Monoclinic KNaLi2Be4Sb2P2 from first principles

KNaLi2Be4Sb2P2 was built from NaLiBe2P2 (P-3m1) by replacing 50% of the Na by K in an ordered pattern, then replacing 50% of the P by Sb in an ordered pattern.

Method
Our DFT code relaxed the cell in PBEsol, with our DFT code's soft PAW datasets, plane waves to 420 eV, Gaussian smearing of 0.02 eV. That geometry also served for mBEEF (VASP). A copy was also relaxed with the machine-learned potential PET-OMAD-S.

Computing times, on virtual CPUs of a shared Intel Xeon server
Method | k-points | One run
PBEsol (our DFT code) | 7×4×7 | 4.2 min on 1 CPU
mBEEF (VASP) | 7×4×7 | not given
r2SCAN (our DFT code) | 7×4×7 | 3.2 min on 1 CPU
PBE0 (VASP) | 4×3×4 | not given
HSE06 (our DFT code) | 4×3×4 | 2.5 min on 2 CPUs
PET-OMAD-S | n/a | under 1 s on 1 CPU
One run is the wall time to compute the 12-atom cell from scratch, at fixed geometry with those k-points, plus any analysis of its bands, orbitals and charges, which differs between methods.

Spin-orbit coupling is left out of the properties listed below, though the crystal holds Sb. The formation energy's elemental references include orthorhombic P. mBEEF is a meta-GGA that was fitted to molecules, solids and adsorption together. mBEEF typically makes a semiconductor's gap 0.5 eV too narrow.

Structure
{"space_group": "Cm (No. 8)", "abc_angstrom": [17.514, 3.871, 6.782], "angles": [90, 108.08, 90], "sites": [["Li", "2a", 0.2446, 0, 0.277], ["Li", "2a", 0.7546, 0, 0.704], ["Be", "2a", 0.1905, 0, 0.8446], ["Be", "2a", 0.6508, 0, 0.3545], ["Be", "2a", 0.8086, 0, 0.0978], ["Be", "2a", 0.3468, 0, 0.6657], ["K", "2a", 0.9869, 0, 0.0465], ["Na", "2a", 0.5228, 0, 0.5646], ["P", "2a", 0.3303, 0, 0.9624], ["Sb", "2a", 0.8698, 0, 0.4862], ["Sb", "2a", 0.6452, 0, 0.9954], ["P", "2a", 0.149, 0, 0.5013]]}

Properties
Property | Method and value
Band gap (eV) | PBEsol gives 0.00, mBEEF gives 0.33
Formation energy (eV/atom) | PBEsol gives −0.324, PET-OMAD-S gives −0.328
Volume per atom (Å³) | PBEsol gives 18.21, PET-OMAD-S gives 18.31
Bulk modulus (GPa) | PBEsol gives 44, PET-OMAD-S gives 44

It has no band gap in PBEsol.

Stability
At 0 K, PBEsol finds no imaginary vibration at the zone centre.